Computed properties of CaZnPI (R3m)

CaZnPI was modelled from CaMgPBr (R3m; itself made from MgS by substitution) by replacing Br by I, then replacing Mg by Zn.

How was it computed?
PBE: plane-wave DFT (Quantum ESPRESSO), gave the structure
HSE06@PBE: hybrid DFT (GPAW), at the PBE geometry
PET-MAD-S 1.6: machine-learned potential, relaxed for itself

Computing times, on virtual CPUs of a shared server
Method | k-points | One run
PBE (Quantum ESPRESSO) | 11×11×11 | 2 min on 4 CPUs
r2SCAN (VASP) | 11×11×11 | not given
HSE06@PBE (GPAW) | 6×6×6 | not given
PET-MAD-S 1.6 | n/a | under 1 s on 1 CPU
One run is the wall time to compute the 4-atom cell from scratch, at fixed geometry with those k-points, plus any analysis of its bands, orbitals and charges, which differs between methods.

A machine-learned potential finds that this structure, once disturbed, distorts and gains at least 28 meV per atom. Spin-orbit coupling is left out of the properties listed below, though the crystal holds I. The formation energy's elemental references include the I2 molecule and orthorhombic P.

What does the calculation predict?
Property | Method and value
Band gap (eV) | PBE gives 1.57, HSE06@PBE gives 2.47
Formation energy (eV/atom) | PBE gives −0.972, PET-MAD-S 1.6 gives −1.133
Volume per atom (Å³) | PBE gives 28.45, PET-MAD-S 1.6 gives 26.60
Bulk modulus (GPa) | PET-MAD-S 1.6 gives 27
Harmonic-mean electron mass (m_e) | PBE gives 0.497

In PBE the gap is indirect; the conduction edge is mainly Ca d and Zn p. In GPAW, PBE gives a volume per atom of 29.07 Å³.

What is known of its stability?
At 0 K, PET-MAD-S 1.6 finds no imaginary vibration in a supercell of 16 atoms.

Where are the atoms?
The crystal is trigonal (R3m). Its primitive cell in POSCAR format:
CaZnPI
1.0
2.0472 3.5459 0
-2.0472 3.5459 0
0 -2.3639 7.8391
Zn P Ca I
1 1 1 1
Direct
0.9488 0.9488 0.8465
0.2647 0.2647 0.7941
0.5189 0.5189 0.5567
0.7675 0.7675 0.3026